Ta2Ti3VC3 (P3m1)

This crystal was built from Ta2Nb3VC3 (P3m1; itself made from Ta2C by substitution) by replacing Nb by Ti.

The DFT code relaxed the cell in r2SCAN, with the DFT code's soft PAW datasets, plane waves to 500 eV, Gaussian smearing of 0.1 eV. A copy was also relaxed with the hybrid HSE06, PBEsol and the machine-learned potential PET-OMAD-S.

Computing times, on virtual CPUs of a shared AMD EPYC server
Method | k-points | One run
r2SCAN | 12×12×2 | 42 s on 1 CPU
PBEsol | 12×12×2 | 28 s on 1 CPU
r2SCAN+D3(BJ) | 12×12×2 | 33 s on 1 CPU
HSE06 | 11×11×2 | 54 s on 4 CPUs
PET-OMAD-S | n/a | under 1 s on 1 CPU
One run is the wall time to compute the 9-atom cell from scratch, at fixed geometry with those k-points, plus any analysis of its bands, orbitals and charges, which differs between methods.

The formation energy's elemental references include diamond-cubic C. HSE06 tends to make a metal's bands too wide and its moments too large, so a GGA is often nearer to measurement. The density of states is a broadened average over interpolated bands, and can be 20% or more from the value at the Fermi level itself.

The crystal is trigonal (P3m1). Its primitive cell in extended XYZ format, in Å:
9
Lattice="3.0461 0 0 -1.523 2.638 0 0 0 14.5409" pbc="T T T"
C 0 0 0.123
C 0 0 4.808
C 0 0 9.696
V 0 1.759 1.194
Ti 0 1.759 5.988
Ti 1.523 0.879 8.537
Ti 0 1.759 10.906
Ta 1.523 0.879 3.545
Ta 1.523 0.879 13.366

At 0 K, PBEsol finds it unstable, with imaginary vibration at the zone centre (down to 64i cm⁻¹).

Property | Method and value
Formation energy (eV/atom) | r2SCAN gives −0.685, HSE06 gives −0.707, PBEsol gives −0.613, PET-OMAD-S gives −0.653
Volume per atom (Å³) | r2SCAN gives 12.98, HSE06 gives 12.83, PBEsol gives 12.72, PET-OMAD-S gives 12.76
Bulk modulus (GPa) | PET-OMAD-S gives 172
Density of states at E_F (states/eV per atom) | r2SCAN gives 0.73, HSE06 gives 0.52, PBEsol gives 0.81
Highest phonon at Γ (cm⁻¹) | PBEsol gives 668, PET-OMAD-S gives 664

It has no band gap in r2SCAN, and the states at the Fermi level are mainly Ti d and Ta d. It has none in HSE06 either.